Relaxed structures: NbFeSb

In NbFeSb, a fraction x of the Nb atoms was replaced by V. Every composition used one cell of 12 atoms with 4 of these sites, and the atoms and the lattice relaxed.

NbFeSb (F-43m), relaxed in PBEsol+U (VASP):
{"group": "F-43m", "cell": {"a": 5.857}, "sites": [["Fe", "4c", 0.25, 0.25, 0.25], ["Nb", "4a", 0, 0, 0], ["Sb", "4b", 0, 0, 0.5]]}

NbFeSb (F-43m), relaxed in MS-B86bl (VASP):
{"group": "F-43m", "cell": {"a": 5.911}, "sites": [["Fe", "4c", 0.25, 0.25, 0.25], ["Nb", "4a", 0, 0, 0], ["Sb", "4b", 0, 0, 0.5]]}

Nb3VFe4Sb4 (P-43m), relaxed in r2SCAN (our DFT code):
{"group": "P-43m", "cell": {"a": 5.886}, "sites": [["Fe", "4e", 0.2474, 0.2474, 0.2474], ["Nb", "3c", 0, 0.5, 0.5], ["Sb", "1b", 0.5, 0.5, 0.5], ["Sb", "3d", 0, 0, 0.5], ["V", "1a", 0, 0, 0]]}

NbVFe2Sb2 (P-4m2), relaxed in r2SCAN (our DFT code):
{"group": "P-4m2", "cell": {"a": 4.133, "c": 5.845}, "sites": [["Fe", "2g", 0, 0.5, 0.7552], ["Nb", "1c", 0.5, 0.5, 0.5], ["Sb", "1b", 0.5, 0.5, 0], ["Sb", "1d", 0, 0, 0.5], ["V", "1a", 0, 0, 0]]}

NbVFe2Sb2 (P-4m2), relaxed in PBEsol+U (VASP):
{"group": "P-4m2", "cell": {"a": 4.097, "c": 5.792}, "sites": [["Fe", "2g", 0, 0.5, 0.7547], ["Nb", "1c", 0.5, 0.5, 0.5], ["Sb", "1b", 0.5, 0.5, 0], ["Sb", "1d", 0, 0, 0.5], ["V", "1a", 0, 0, 0]]}

NbVFe2Sb2 (P-4m2), relaxed in MS-B86bl (VASP):
{"group": "P-4m2", "cell": {"a": 4.129, "c": 5.834}, "sites": [["Fe", "2g", 0, 0.5, 0.755], ["Nb", "1c", 0.5, 0.5, 0.5], ["Sb", "1b", 0.5, 0.5, 0], ["Sb", "1d", 0, 0, 0.5], ["V", "1a", 0, 0, 0]]}

NbV3Fe4Sb4 (P-43m), relaxed in r2SCAN (our DFT code):
{"group": "P-43m", "cell": {"a": 5.801}, "sites": [["Fe", "4e", 0.2474, 0.2474, 0.7526], ["Nb", "1b", 0.5, 0.5, 0.5], ["Sb", "1a", 0, 0, 0], ["Sb", "3c", 0, 0.5, 0.5], ["V", "3d", 0, 0, 0.5]]}

VFeSb (F-43m), relaxed in r2SCAN (our DFT code):
{"group": "F-43m", "cell": {"a": 5.752}, "sites": [["Fe", "4c", 0.25, 0.25, 0.25], ["Sb", "4b", 0, 0, 0.5], ["V", "4a", 0, 0, 0]]}

VFeSb (F-43m), relaxed in PBEsol+U (VASP):
{"group": "F-43m", "cell": {"a": 5.718}, "sites": [["Fe", "4c", 0.25, 0.25, 0.25], ["Sb", "4b", 0, 0, 0.5], ["V", "4a", 0, 0, 0]]}

VFeSb (F-43m), relaxed in MS-B86bl (VASP):
{"group": "F-43m", "cell": {"a": 5.749}, "sites": [["Fe", "4c", 0.25, 0.25, 0.25], ["Sb", "4b", 0, 0, 0.5], ["V", "4a", 0, 0, 0]]}
